Crystal record: MgZnFe4O8 (R3m)

The starting structure is Materials Project mp-1221978.

Method
VASP relaxed the atoms and the lattice in PBE+U, with PBE PAW potentials (O, Mg, Fe_pv, Zn), a 520 eV cutoff, Gaussian smearing of 0.05 eV, U = 5.3 eV on Fe d and 5×5×5 k-points along the computed cell's own vectors. r2SCAN was run once at that geometry, with no U, from the same starting spins. The spins are collinear and spin–orbit coupling is left out, so no moment has an orbital part. An atom's moment is the part within a sphere round it, so the atoms' moments needn't add up to the cell's. In a test, such moments on V to Ni lay typically 0.2 to 0.4 μB from measured ordered moments. In a test, a search of spin orders like the one below ended with antiparallel spins for three in four known antiferromagnets, and with parallel ones for seven in eight ferromagnets.

Computing times, on virtual CPUs of a shared server
Method | k-points | Work | Runs | Total CPU time
PBE+U (VASP) | 5×5×5 | 1 cell of 14 atoms, relaxed | 6 | 57 min
r2SCAN (VASP) | 5×5×5 | 1 cell of 14 atoms, fixed geometry | 1 | 26 min
A total includes any relaxation, mostly from another method's geometry, and further runs for band edges, spin states, other properties or references, whose cells and meshes can differ.

The PBE+U formation energy is against the pure elements, each relaxed by the same method but with no U on Fe. It includes the fitted corrections of Wang et al. (2021) that the Materials Project uses: −0.687 eV for each O and −2.256 eV for each Fe. In a test on known compounds, such values lay typically 0.05 eV per atom from measured enthalpies, and over 0.18 in one case of ten. It doesn't show whether the crystal is stable against other compounds.

Structure
The crystal is trigonal (R3m). Its 14-atom cell in extended XYZ format, in Å:
14
Lattice="3.0054 1.7351 4.9071 -3.0054 1.7351 4.9071 0 -3.4703 4.9071" pbc="T T T"
O 0 0 1.959
O 1.385 0.8 4.205
O -1.385 0.8 4.205
O 0 -1.599 4.205
O 0 0 9.131
O -1.429 -0.825 6.817
O 1.429 -0.825 6.817
O 0 1.65 6.817
Mg 0 0 5.509
Fe 1.523 0.879 7.985
Fe -1.523 0.879 7.985
Fe 0 -1.758 7.985
Fe 0 0 11.086
Zn 0 0 14.659

Spin moments in μB, in the same order of atoms:
PBE+U: 0.28 0.21 0.21 0.21 0.10 0.02 0.02 0.02 0.00 4.27 4.27 4.27 −4.20 0.05
r2SCAN: 0.36 0.27 0.27 0.27 0.12 0.02 0.02 0.02 0.00 4.09 4.09 4.09 −3.93 0.05

Results
Net spin moment of the 14-atom cell: PBE+U gives 10.00 μB, r2SCAN gives 10.00 μB
Formation energy: PBE+U gives −1.931 eV/atom
Volume: PBE+U gives 10.97 Å³ per atom

In PBE+U the state given has antiparallel spins that don't cancel, and a gap at the computed k-points. Its spins started with sizes of 5 μB on Fe. The crystal was first relaxed from a start with parallel spins, and two other patterns of signs were then tried at that geometry. The lower lay 108 meV per atom of Fe below the first state, so it was relaxed in its turn and is the one given. The first had parallel spins, with a net moment of 20.00 μB for this cell. An order that wasn't tried may lie lower. The relaxation kept the symmetry of the atoms and their starting spins. Any distortions of under 0.02 Å were then averaged out.